Relaxed structures: Hf3TiSSe7

Biaxial strain was applied to a sheet of Hf3TiSSe7 in its plane. Positive strain is tensile. Only the atoms relaxed in the strained cells.

A sheet of Hf3TiSSe7, relaxed in PBEsol (Quantum ESPRESSO):
12
Lattice="3.6629 0 0 0 12.6331 0 0 0 16.1951" pbc="T T F"
Se 0 2.07 6.546
Se 1.831 5.274 6.482
Se 0 8.542 6.548
Se 1.831 11.497 6.574
Hf 1.831 3.17 8.116
Hf 0 6.395 8.074
Ti 1.831 9.443 8.105
Hf 0 12.57 8.159
S 1.831 7.437 9.448
Se 0 10.396 9.64
Se 1.831 1.043 9.731
Se 0 4.278 9.693

A sheet of Hf3TiSSe7, +1% biaxial strain in its plane, relaxed in PBEsol (Quantum ESPRESSO):
12
Lattice="3.7003 0 0 0 12.7592 0 0 0 16.1951" pbc="T T F"
Se 1.85 5.328 6.499
Se 0 2.089 6.562
Se 0 8.624 6.561
Se 1.85 11.611 6.593
Hf 1.85 3.204 8.113
Hf 0 6.46 8.075
Ti 1.85 9.538 8.105
Hf 0 12.697 8.161
S 1.85 7.512 9.432
Se 0 10.499 9.623
Se 1.85 1.054 9.715
Se 0 4.318 9.675

A sheet of Hf3TiSSe7, +2% biaxial strain in its plane, relaxed in PBEsol (Quantum ESPRESSO):
12
Lattice="3.737 0 0 0 12.8855 0 0 0 16.1951" pbc="T T F"
Se 1.868 5.383 6.518
Se 0 2.111 6.577
Se 0 8.707 6.577
Se 1.868 11.723 6.609
Hf 1.868 3.237 8.112
Hf 0 6.526 8.078
Ti 1.868 9.633 8.107
Hf 0 12.824 8.159
S 1.868 7.587 9.417
Se 0 10.605 9.607
Se 1.868 1.063 9.696
Se 0 4.358 9.659

A sheet of Hf3TiSSe7, +4% biaxial strain in its plane, relaxed in PBEsol (Quantum ESPRESSO):
12
Lattice="3.8103 0 0 0 13.1382 0 0 0 16.1951" pbc="T T F"
Se 0 2.156 6.608
Se 1.905 5.493 6.552
Se 0 8.876 6.61
Se 1.905 11.949 6.643
Hf 1.905 3.3 8.111
Hf 0 6.655 8.078
Ti 1.905 9.816 8.116
Hf 0 13.076 8.154
S 1.905 7.735 9.385
Se 0 4.442 9.624
Se 0 10.818 9.576
Se 1.905 1.083 9.659
